Relaxed structures: PtPd4Cu4

Films of PtPd4Cu4 were cut with (100) or (110) faces. Each has the bulk's composition, and bare surfaces. Indices refer to the conventional cell of the ordered crystal (I4/mmm). The in-plane lattice was held at the bulk's, and all atoms relaxed.

PtPd4Cu4 (I4/mmm), relaxed in PBEsol:
{"group": "I4/mmm", "cell": {"a": 8.037, "c": 3.71}, "sites": [["Cu", "8h", 0.1667, 0.1667, 0.5], ["Pd", "8i", 0, 0.3283, 0], ["Pt", "2a", 0, 0, 0]]}

The (100) surface of PtPd4Cu4 (I4/mmm), 8.0 Å film, relaxed in r2SCAN:
18
Lattice="3.7319 0 0 0 8.0903 0 0 0 19.7783" pbc="T T F"
Pd 0 0 6.514
Cu 0 2.713 6.7
Cu 0 5.378 6.7
Pt 1.866 4.045 7.786
Pd 1.866 1.377 7.859
Pd 1.866 6.713 7.859
Cu 0 2.698 9.228
Cu 0 5.392 9.228
Pd 0 0 9.289
Pd 1.866 4.045 10.49
Cu 1.866 1.347 10.55
Cu 1.866 6.743 10.55
Pd 0 2.668 11.92
Pd 0 5.422 11.92
Pt 0 0 11.992
Cu 1.866 1.333 13.078
Cu 1.866 6.758 13.078
Pd 1.866 4.045 13.264

The (100) surface of PtPd4Cu4 (I4/mmm), 8.0 Å film, relaxed in PBEsol:
18
Lattice="3.7097 0 0 0 8.0365 0 0 0 19.7783" pbc="T T F"
Pd 0 0 6.539
Cu 0 2.696 6.714
Cu 0 5.341 6.714
Pt 1.855 4.018 7.815
Pd 1.855 1.366 7.868
Pd 1.855 6.67 7.868
Cu 0 2.68 9.235
Cu 0 5.357 9.235
Pd 0 0 9.28
Cu 1.855 1.338 10.543
Pd 1.855 4.018 10.499
Cu 1.855 6.698 10.543
Pd 0 2.652 11.911
Pd 0 5.384 11.911
Pt 0 0 11.964
Cu 1.855 1.323 13.064
Cu 1.855 6.714 13.064
Pd 1.855 4.018 13.24

The (110) surface of PtPd4Cu4 (I4/mmm), 11.4 Å film, relaxed in r2SCAN:
18
Lattice="3.7319 0 0 -1.866 5.7207 0 0 0 22.4715" pbc="T T F"
Pd 1.866 1.869 6.5
Pd 0 3.852 6.5
Cu 0 0 6.616
Pt 1.866 0 8.384
Cu 0 1.923 8.365
Cu 1.866 3.797 8.365
Cu 0 0 10.285
Pd 1.866 1.872 10.252
Pd 0 3.849 10.252
Cu 1.866 0 12.187
Pd 0 1.872 12.219
Pd 1.866 3.849 12.219
Pt 0 0 14.088
Cu 1.866 1.923 14.106
Cu 0 3.797 14.106
Cu 1.866 0 15.855
Pd 0 1.869 15.971
Pd 1.866 3.852 15.971

The (110) surface of PtPd4Cu4 (I4/mmm), 11.4 Å film, relaxed in PBEsol:
18
Lattice="3.7097 0 0 -1.8548 5.6827 0 0 0 22.4715" pbc="T T F"
Pd 1.855 1.864 6.531
Pd 0 3.818 6.531
Cu 0 0 6.634
Pt 1.855 0 8.398
Cu 0 1.909 8.385
Cu 1.855 3.774 8.385
Cu 0 0 10.29
Pd 1.855 1.863 10.262
Pd 0 3.82 10.262
Cu 1.855 0 12.182
Pd 0 1.863 12.21
Pd 1.855 3.82 12.21
Pt 0 0 14.073
Cu 1.855 1.909 14.086
Cu 0 3.774 14.086
Cu 1.855 0 15.838
Pd 0 1.864 15.94
Pd 1.855 3.818 15.94
